Relaxed structures: VPd3

Films of VPd3 with (100) faces were cut to different thicknesses. Each has the bulk's composition, and bare surfaces. The in-plane lattice was held at the bulk's, and all atoms relaxed.

VPd3 (I4/mmm), spin-polarized, not the ground state, relaxed in BLYP (SIESTA) (doubtful):
{"group": "I4/mmm", "cell": {"a": 3.957, "c": 7.952}, "sites": [["Pd", "2b", 0, 0, 0.5], ["Pd", "4d", 0, 0.5, 0.25], ["V", "2a", 0, 0, 0]]}

The (100) surface of VPd3 (I4/mmm), 3.8 Å film, spin-polarized, not the ground state, relaxed in PBEsol (VASP):
8
Lattice="3.8136 0 0 0 7.7048 0 0 0 14.9091" pbc="T T F"
Pd 1.907 0 6.224
Pd 0 2.192 6.515
Pd 0 5.513 6.515
V 1.907 3.852 7.105
V 0 0 7.804
Pd 1.907 1.661 8.394
Pd 1.907 6.044 8.394
Pd 0 3.852 8.686

The (100) surface of VPd3 (I4/mmm), 3.8 Å film, spin-polarized, not the ground state, relaxed in BLYP (SIESTA) (doubtful):
8
Lattice="3.9568 0 0 0 7.9521 0 0 0 14.9091" pbc="T T F"
Pd 1.978 0 6.102
Pd 0 2.326 6.481
Pd 0 5.626 6.481
V 1.978 3.976 7.183
V 0 0 7.726
Pd 1.978 1.65 8.428
Pd 1.978 6.302 8.428
Pd 0 3.976 8.807

The (100) surface of VPd3 (I4/mmm), 5.7 Å film, spin-polarized, not the ground state, relaxed in PBEsol (VASP):
12
Lattice="3.8136 0 0 0 7.7048 0 0 0 16.8182" pbc="T T F"
Pd 1.907 0 6.545
Pd 0 2.016 6.479
Pd 0 5.689 6.479
V 1.907 3.852 6.636
V 0 0 8.409
Pd 1.907 1.932 8.409
Pd 0 3.852 8.409
Pd 1.907 5.773 8.409
V 1.907 3.852 10.182
Pd 1.907 0 10.274
Pd 0 2.016 10.34
Pd 0 5.689 10.34

The (100) surface of VPd3 (I4/mmm), 5.7 Å film, spin-polarized, not the ground state, relaxed in BLYP (SIESTA) (doubtful):
12
Lattice="3.9568 0 0 0 7.9521 0 0 0 16.8182" pbc="T T F"
Pd 0 2.115 6.374
Pd 0 5.837 6.374
Pd 1.978 0 6.481
V 1.978 3.976 6.592
V 0 0 8.409
Pd 1.978 1.986 8.409
Pd 0 3.976 8.409
Pd 1.978 5.966 8.409
V 1.978 3.976 10.226
Pd 1.978 0 10.337
Pd 0 2.115 10.445
Pd 0 5.837 10.445

The (100) surface of VPd3 (I4/mmm), 7.6 Å film, spin-polarized, not the ground state, relaxed in PBEsol (VASP):
16
Lattice="3.8136 0 0 0 7.7048 0 0 0 18.7274" pbc="T T F"
Pd 1.907 0 6.499
Pd 0 2.084 6.47
Pd 0 5.621 6.47
V 1.907 3.852 6.725
V 0 0 8.235
Pd 1.907 1.936 8.396
Pd 1.907 5.768 8.396
Pd 0 3.852 8.495
Pd 1.907 0 10.233
Pd 0 1.916 10.331
Pd 0 5.789 10.331
V 1.907 3.852 10.493
V 0 0 12.002
Pd 0 3.852 12.228
Pd 1.907 1.769 12.257
Pd 1.907 5.936 12.257

The (100) surface of VPd3 (I4/mmm), 7.6 Å film, spin-polarized, not the ground state, relaxed in BLYP (SIESTA) (doubtful):
16
Lattice="3.9568 0 0 0 7.9521 0 0 0 18.7274" pbc="T T F"
Pd 0 2.166 6.328
Pd 0 5.786 6.328
Pd 1.978 0 6.372
V 1.978 3.976 6.633
V 0 0 8.154
Pd 1.978 1.991 8.354
Pd 1.978 5.961 8.354
Pd 0 3.976 8.462
Pd 1.978 0 10.266
Pd 0 1.985 10.374
Pd 0 5.967 10.374
V 1.978 3.976 10.573
V 0 0 12.095
Pd 1.978 1.81 12.399
Pd 0 3.976 12.355
Pd 1.978 6.142 12.399
